Monoclinic MgAu8Al2 from first principles

The starting structure is a calculated one from the Alexandria database (agm003516168).

Structure relaxed by PBEsol in our DFT code. Relaxed separately: the machine-learned potential PET-OMAD-S.

Computing times, on virtual CPUs of a shared AMD EPYC server
Method | k-points | One run
PBEsol (our DFT code) | 8×5×8 | 59 s on 2 CPUs
r2SCAN (VASP) | 8×5×8 | not given
SCAN+rVV10 (VASP) | 8×5×8 | not given
HSE06 (our DFT code) | 8×5×8 | 1.9 min on 12 CPUs
HSEsol (our DFT code) | 8×5×8 | 2.1 min on 12 CPUs
PET-OMAD-S | n/a | under 1 s on 1 CPU
One run is the wall time to compute the 11-atom cell from scratch, at fixed geometry with those k-points, plus any analysis of its bands, orbitals and charges, which differs between methods.

The density of states is a broadened average over interpolated bands, and can be 20% or more from the value at the Fermi level itself.

{"space_group": "C2/m (No. 12)", "abc_angstrom": [14.496, 4.039, 6.573], "angles": [90, 108.87, 90], "sites": [["Mg", "2a", 0, 0, 0], ["Al", "4i", 0.2833, 0, 0.3402], ["Au", "4i", 0.1062, 0, 0.4618], ["Au", "4i", 0.8228, 0, 0.0768], ["Au", "4i", 0.6502, 0, 0.213], ["Au", "4i", 0.4598, 0, 0.27]]}

Property | PBEsol | PET-OMAD-S
Formation energy (eV/atom) | −0.345 | −0.341
Volume per atom (Å³) | 16.55 | 16.51
Bulk modulus (GPa) | 144 | 133
Density of states within 0.4 eV of E_F (states/eV per atom) | 0.24 | n/a
Shear modulus (GPa) | 33 | 26
Debye temperature from elasticity (K) | 196 | 172
Highest phonon at Γ (cm⁻¹) | 270 | 269

It has no band gap in PBEsol. It has none in HSE06 or HSEsol either.

At 0 K, PBEsol finds no imaginary vibration at the zone centre.